Crystal record: CuNbO3 (Cc)

CuNbO3 was built from LiNbO3 (R-3c) by replacing Li by Cu, then relaxing it anew from a structure of space group Cc.

Method
The geometry is from r2SCAN (VASP, 520 eV cutoff) under symmetry constraints. Values from PBEsol (Quantum ESPRESSO) and the machine-learned potential MACE-MPA-0+D3(BJ) follow a separate relaxation.

Computing times, on virtual CPUs of a shared server
Method | k-points | One run
r2SCAN (VASP) | 6×6×6 | not given
r2SCAN (GPAW) | 6×6×6 | 6 min on 8 CPUs
PBEsol (Quantum ESPRESSO) | 6×6×6 | not given
MACE-MPA-0+D3(BJ) | n/a | under 1 s on 1 CPU
One run is the wall time to compute the 10-atom cell from scratch, at fixed geometry with those k-points, plus any analysis of its bands, orbitals and charges, which differs between methods.

Structure
The crystal is monoclinic (Cc). Its primitive cell in POSCAR format:
CuNbO3
1.0
4.4423 -2.6198 0.0412
4.4423 2.6198 0.0412
-2.9166 0 4.7144
Cu O Nb
2 6 2
Direct
0.7521 0.2744 0.7662
0.2744 0.7521 0.2662
0.6376 0.3668 0.2581
0.8857 0.7557 0.2662
0.2522 0.1448 0.2677
0.7557 0.8857 0.7662
0.1448 0.2522 0.7677
0.3668 0.6376 0.7581
0.5089 0.9791 0.0291
0.9791 0.5089 0.5291

Nb has 6 O at 1.92 to 2.11 Å; Cu has 3 O at 1.96 to 2.00 Å.

Properties
Band gap (eV): r2SCAN gives 0.99, PBEsol gives 1.16
Formation energy (eV/atom): r2SCAN gives −2.153, PBEsol gives −1.960, MACE-MPA-0+D3(BJ) gives −1.940
Volume per atom (Å³): r2SCAN gives 11.04, PBEsol gives 10.79, MACE-MPA-0+D3(BJ) gives 11.36
Bulk modulus (GPa): MACE-MPA-0+D3(BJ) gives 165

In r2SCAN the gap is indirect; the valence edge is mainly Cu d; the conduction edge is mainly Nb d.

Stability
At 0 K, MACE-MPA-0+D3(BJ) finds a vibration that is very soft or unstable.